Relaxed structures: Mg2ZnS2Se

Films of Mg2ZnS2Se with (100) faces were cut to different thicknesses. Each has the bulk's composition, and bare surfaces. Indices refer to the conventional cell of the ordered crystal (Cmc21). The in-plane lattice was held at the bulk's, and all atoms relaxed.

Mg2ZnS2Se (Cmc21), relaxed in r2SCAN+D4:
{"group": "Cmc2_1", "cell": {"a": 11.948, "b": 6.946, "c": 6.511}, "sites": [["Mg", "8b", 0.1707, 0.1624, 0.0002], ["S", "8b", 0.1631, 0.1691, 0.3758], ["Se", "4a", 0, 0.3419, 0.861], ["Zn", "4a", 0, 0.3252, 0.4845]]}

The (100) surface of Mg2ZnS2Se (Cmc21), 6.0 Å film, relaxed in HSE06:
12
Lattice="6.5402 0 0 0 6.9878 0 0 0 17.0749" pbc="T T F"
S 2.432 2.226 6.481
S 5.702 4.762 6.481
Mg 0.125 2.624 6.808
Mg 3.395 4.364 6.808
Se 5.562 1.123 8.537
Zn 3.042 1.276 8.537
Zn 6.312 5.712 8.537
Se 2.292 5.865 8.537
Mg 0.125 2.624 10.267
Mg 3.395 4.364 10.267
S 2.432 2.226 10.594
S 5.702 4.762 10.594

The (100) surface of Mg2ZnS2Se (Cmc21), 6.0 Å film, relaxed in PBEsol:
12
Lattice="6.508 0 0 0 6.955 0 0 0 17.0749" pbc="T T F"
S 2.433 2.195 6.487
S 5.687 4.76 6.487
Mg 0.125 2.609 6.833
Mg 3.379 4.346 6.833
Se 5.513 1.09 8.537
Zn 3.021 1.286 8.537
Zn 6.275 5.669 8.537
Se 2.259 5.865 8.537
Mg 0.125 2.609 10.242
Mg 3.379 4.346 10.242
S 2.433 2.195 10.588
S 5.687 4.76 10.588

The (100) surface of Mg2ZnS2Se (Cmc21), 6.0 Å film, relaxed in r2SCAN:
12
Lattice="6.534 0 0 0 6.9693 0 0 0 17.0749" pbc="T T F"
S 2.434 2.217 6.489
S 5.701 4.752 6.489
Mg 0.122 2.605 6.81
Mg 3.389 4.364 6.81
Se 5.55 1.106 8.537
Zn 3.043 1.278 8.537
Zn 6.31 5.692 8.537
Se 2.283 5.863 8.537
Mg 0.122 2.605 10.265
Mg 3.389 4.364 10.265
S 2.434 2.217 10.586
S 5.701 4.752 10.586

The (100) surface of Mg2ZnS2Se (Cmc21), 6.0 Å film, relaxed in r2SCAN+D4:
12
Lattice="6.5124 0 0 0 6.9475 0 0 0 17.0749" pbc="T T F"
S 2.429 2.203 6.486
S 5.685 4.744 6.486
Mg 0.12 2.596 6.807
Mg 3.376 4.351 6.807
Se 5.532 1.106 8.537
Zn 3.031 1.274 8.537
Zn 6.287 5.674 8.537
Se 2.276 5.842 8.537
Mg 0.12 2.596 10.268
Mg 3.376 4.351 10.268
S 2.429 2.203 10.589
S 5.685 4.744 10.589

The (100) surface of Mg2ZnS2Se (Cmc21), 11.9 Å film, relaxed in HSE06:
24
Lattice="6.5402 0 0 0 6.9878 0 0 0 23.0492" pbc="T T F"
S 2.475 2.232 6.437
S 5.745 4.756 6.437
Mg 0.2 2.659 6.887
Mg 3.47 4.328 6.887
Zn 3.107 1.231 8.424
Zn 6.377 5.757 8.424
Se 5.595 1.12 8.539
Se 2.325 5.868 8.539
S 2.4 2.316 10.445
S 5.67 4.672 10.445
Mg 6.481 2.357 10.622
Mg 3.21 4.631 10.622
Mg 3.21 1.137 12.427
Mg 6.481 5.851 12.427
S 5.67 1.178 12.604
S 2.4 5.81 12.604
Se 2.325 2.374 14.51
Se 5.595 4.614 14.51
Zn 6.377 2.263 14.625
Zn 3.107 4.725 14.625
Mg 3.47 0.834 16.162
Mg 0.2 6.153 16.162
S 5.745 1.262 16.613
S 2.475 5.726 16.613

The (100) surface of Mg2ZnS2Se (Cmc21), 11.9 Å film, relaxed in PBEsol:
24
Lattice="6.508 0 0 0 6.955 0 0 0 23.0492" pbc="T T F"
S 2.48 2.201 6.458
S 5.734 4.754 6.458
Mg 0.215 2.658 6.954
Mg 3.469 4.297 6.954
Zn 3.089 1.23 8.437
Zn 6.343 5.725 8.437
Se 5.549 1.092 8.566
Se 2.295 5.863 8.566
S 2.385 2.303 10.426
S 5.639 4.652 10.426
Mg 6.439 2.339 10.634
Mg 3.185 4.616 10.634
Mg 3.185 1.139 12.415
Mg 6.439 5.816 12.415
S 5.639 1.175 12.624
S 2.385 5.78 12.624
Se 2.295 2.386 14.483
Se 5.549 4.569 14.483
Zn 6.343 2.248 14.612
Zn 3.089 4.707 14.612
Mg 3.469 0.819 16.095
Mg 0.215 6.136 16.095
S 5.734 1.277 16.591
S 2.48 5.678 16.591

The (100) surface of Mg2ZnS2Se (Cmc21), 11.9 Å film, relaxed in r2SCAN:
24
Lattice="6.534 0 0 0 6.9693 0 0 0 23.0492" pbc="T T F"
S 2.477 2.221 6.453
S 5.744 4.749 6.453
Mg 0.198 2.645 6.899
Mg 3.465 4.325 6.899
Zn 3.107 1.23 8.433
Zn 6.374 5.739 8.433
Se 5.582 1.106 8.545
Se 2.315 5.864 8.545
S 2.399 2.308 10.441
S 5.666 4.662 10.441
Mg 6.475 2.346 10.62
Mg 3.208 4.623 10.62
Mg 3.208 1.139 12.429
Mg 6.475 5.831 12.429
S 5.666 1.177 12.608
S 2.399 5.792 12.608
Se 2.315 2.379 14.504
Se 5.582 4.59 14.504
Zn 6.374 2.254 14.616
Zn 3.107 4.715 14.616
Mg 3.465 0.84 16.151
Mg 0.198 6.129 16.151
S 5.744 1.264 16.596
S 2.477 5.705 16.596

The (100) surface of Mg2ZnS2Se (Cmc21), 11.9 Å film, relaxed in r2SCAN+D4:
24
Lattice="6.5124 0 0 0 6.9475 0 0 0 23.0492" pbc="T T F"
S 2.471 2.207 6.458
S 5.727 4.741 6.458
Mg 0.196 2.635 6.904
Mg 3.452 4.312 6.904
Zn 3.095 1.227 8.442
Zn 6.352 5.721 8.442
Se 5.565 1.105 8.556
Se 2.309 5.843 8.556
S 2.391 2.3 10.444
S 5.647 4.647 10.444
Mg 6.454 2.341 10.625
Mg 3.197 4.607 10.625
Mg 3.197 1.133 12.424
Mg 6.454 5.814 12.424
S 5.647 1.174 12.605
S 2.391 5.774 12.605
Se 2.309 2.369 14.493
Se 5.565 4.579 14.493
Zn 6.352 2.247 14.607
Zn 3.095 4.7 14.607
Mg 3.452 0.838 16.145
Mg 0.196 6.109 16.145
S 5.727 1.267 16.591
S 2.471 5.681 16.591

The (100) surface of Mg2ZnS2Se (Cmc21), 17.9 Å film, relaxed in HSE06:
36
Lattice="6.5402 0 0 0 6.9878 0 0 0 29.0235" pbc="T T F"
S 2.497 2.23 6.421
S 5.767 4.758 6.421
Mg 0.22 2.658 6.858
Mg 3.491 4.33 6.858
Zn 3.127 1.233 8.413
Zn 6.397 5.755 8.413
Se 5.616 1.12 8.509
Se 2.346 5.868 8.509
S 2.425 2.31 10.439
S 5.695 4.678 10.439
Mg 6.505 2.361 10.583
Mg 3.235 4.627 10.583
Mg 3.224 1.14 12.444
Mg 6.494 5.848 12.444
S 5.681 1.173 12.552
S 2.411 5.815 12.552
Zn 6.396 2.271 14.512
Se 2.327 2.381 14.512
Se 5.597 4.607 14.512
Zn 3.125 4.716 14.512
S 5.681 1.173 16.471
S 2.411 5.815 16.471
Mg 3.224 1.14 16.58
Mg 6.494 5.848 16.58
Mg 6.505 2.361 18.441
Mg 3.235 4.627 18.441
S 2.425 2.31 18.584
S 5.695 4.678 18.584
Se 5.616 1.12 20.515
Se 2.346 5.868 20.515
Zn 3.127 1.233 20.611
Zn 6.397 5.755 20.611
Mg 0.22 2.658 22.165
Mg 3.491 4.33 22.165
S 2.497 2.23 22.603
S 5.767 4.758 22.603

The (100) surface of Mg2ZnS2Se (Cmc21), 17.9 Å film, relaxed in PBEsol:
36
Lattice="6.508 0 0 0 6.955 0 0 0 29.0235" pbc="T T F"
S 2.506 2.198 6.464
S 5.76 4.757 6.464
Mg 0.238 2.656 6.941
Mg 3.492 4.299 6.941
Zn 3.113 1.233 8.449
Zn 6.367 5.722 8.449
Se 5.573 1.091 8.552
Se 2.319 5.864 8.552
S 2.415 2.295 10.444
S 5.669 4.66 10.444
Mg 6.468 2.344 10.608
Mg 3.214 4.611 10.608
Mg 3.201 1.14 12.459
Mg 6.455 5.815 12.459
S 5.652 1.171 12.583
S 2.398 5.784 12.583
Zn 6.358 2.263 14.512
Se 2.293 2.39 14.512
Se 5.547 4.565 14.512
Zn 3.104 4.692 14.512
S 5.652 1.171 16.44
S 2.398 5.784 16.44
Mg 3.201 1.14 16.565
Mg 6.455 5.815 16.565
Mg 6.468 2.344 18.415
Mg 3.214 4.611 18.415
S 2.415 2.295 18.579
S 5.669 4.66 18.579
Se 5.573 1.091 20.472
Se 2.319 5.864 20.472
Zn 3.113 1.233 20.575
Zn 6.367 5.722 20.575
Mg 0.238 2.656 22.082
Mg 3.492 4.299 22.082
S 2.506 2.198 22.56
S 5.76 4.757 22.56

The (100) surface of Mg2ZnS2Se (Cmc21), 17.9 Å film, relaxed in r2SCAN:
36
Lattice="6.534 0 0 0 6.9693 0 0 0 29.0235" pbc="T T F"
S 2.5 2.219 6.446
S 5.767 4.75 6.446
Mg 0.219 2.643 6.879
Mg 3.486 4.326 6.879
Zn 3.127 1.232 8.431
Zn 6.394 5.737 8.431
Se 5.604 1.106 8.524
Se 2.337 5.864 8.524
S 2.424 2.301 10.444
S 5.691 4.668 10.444
Mg 6.499 2.351 10.591
Mg 3.232 4.619 10.591
Mg 3.221 1.139 12.453
Mg 6.488 5.83 12.453
S 5.677 1.173 12.566
S 2.41 5.796 12.566
Zn 6.391 2.268 14.512
Se 2.316 2.383 14.512
Se 5.583 4.586 14.512
Zn 3.124 4.702 14.512
S 5.677 1.173 16.458
S 2.41 5.796 16.458
Mg 3.221 1.139 16.57
Mg 6.488 5.83 16.57
Mg 6.499 2.351 18.433
Mg 3.232 4.619 18.433
S 2.424 2.301 18.579
S 5.691 4.668 18.579
Se 5.604 1.106 20.499
Se 2.337 5.864 20.499
Zn 3.127 1.232 20.592
Zn 6.394 5.737 20.592
Mg 0.219 2.643 22.144
Mg 3.486 4.326 22.144
S 2.5 2.219 22.577
S 5.767 4.75 22.577

The (100) surface of Mg2ZnS2Se (Cmc21), 17.9 Å film, relaxed in r2SCAN+D4:
36
Lattice="6.5124 0 0 0 6.9475 0 0 0 29.0235" pbc="T T F"
S 2.494 2.206 6.462
S 5.75 4.742 6.462
Mg 0.216 2.634 6.895
Mg 3.472 4.314 6.895
Se 5.586 1.105 8.545
Zn 3.116 1.229 8.451
Zn 6.372 5.719 8.451
Se 2.33 5.843 8.545
S 2.416 2.294 10.458
S 5.672 4.653 10.458
Mg 6.478 2.345 10.605
Mg 3.222 4.603 10.605
Mg 3.211 1.135 12.46
Mg 6.467 5.813 12.46
S 5.657 1.169 12.572
S 2.401 5.779 12.572
Zn 6.371 2.26 14.512
Se 2.31 2.375 14.512
Se 5.566 4.573 14.512
Zn 3.114 4.687 14.512
S 5.657 1.169 16.451
S 2.401 5.779 16.451
Mg 3.211 1.135 16.564
Mg 6.467 5.813 16.564
Mg 6.478 2.345 18.418
Mg 3.222 4.603 18.418
S 2.416 2.294 18.565
S 5.672 4.653 18.565
Se 5.586 1.105 20.478
Se 2.33 5.843 20.478
Zn 3.116 1.229 20.573
Zn 6.372 5.719 20.573
Mg 0.216 2.634 22.129
Mg 3.472 4.314 22.129
S 2.494 2.206 22.561
S 5.75 4.742 22.561
